Relaxed structures: CuCr2Se4

In CuCr2Se4, one Cr atom in 8 was replaced by Ti or Co. All runs used one cell of 28 atoms, in which the atoms and the lattice relaxed.

CuCr2Se4 (I41/amd), spin-polarized, relaxed in LDA:
{"group": "I4_1/amd", "origin": 2, "cell": {"a": 7.136, "c": 10.095}, "sites": [["Cr", "8d", 0, 0, 0.5], ["Cu", "4a", 0, 0.25, 0.875], ["Se", "16h", 0, 0.0141, 0.2571]]}

Ti substituting for Cr in CuCr2Se4 (I41/amd), 1 in 8, spin-polarized, relaxed in LDA:
{"group": "P2/m", "cell": {"a": 7.099, "b": 7.209, "c": 10.117, "beta": 91.23}, "sites": [["Cr", "1b", 0, 0.5, 0], ["Cr", "1e", 0.5, 0.5, 0], ["Cr", "1g", 0.5, 0, 0.5], ["Cr", "4o", 0.2403, 0.2459, 0.747], ["Cu", "2m", 0.2582, 0, 0.1182], ["Cu", "2n", 0.2631, 0.5, 0.371], ["Se", "2m", 0.0033, 0, 0.749], ["Se", "2m", 0.4801, 0, 0.7421], ["Se", "2n", 0.0093, 0.5, 0.757], ["Se", "2n", 0.4743, 0.5, 0.7583], ["Se", "4o", 0.2503, 0.2648, 0.9899], ["Se", "4o", 0.2555, 0.2414, 0.5048], ["Ti", "1c", 0, 0, 0.5]]}

Co substituting for Cr in CuCr2Se4 (I41/amd), 1 in 8, spin-polarized, relaxed in LDA:
{"group": "P2/m", "cell": {"a": 7.129, "b": 7.083, "c": 10.044, "beta": 90.54}, "sites": [["Co", "1a", 0, 0, 0], ["Cr", "1d", 0.5, 0, 0], ["Cr", "1f", 0, 0.5, 0.5], ["Cr", "1h", 0.5, 0.5, 0.5], ["Cr", "4o", 0.2519, 0.2504, 0.7503], ["Cu", "2m", 0.2461, 0, 0.3704], ["Cu", "2n", 0.2432, 0.5, 0.1218], ["Se", "2m", 0.0159, 0, 0.7655], ["Se", "2m", 0.4873, 0, 0.7571], ["Se", "2n", 0.0159, 0.5, 0.7429], ["Se", "2n", 0.4895, 0.5, 0.7454], ["Se", "4o", 0.2418, 0.2291, 0.9933], ["Se", "4o", 0.2492, 0.2626, 0.5064]]}
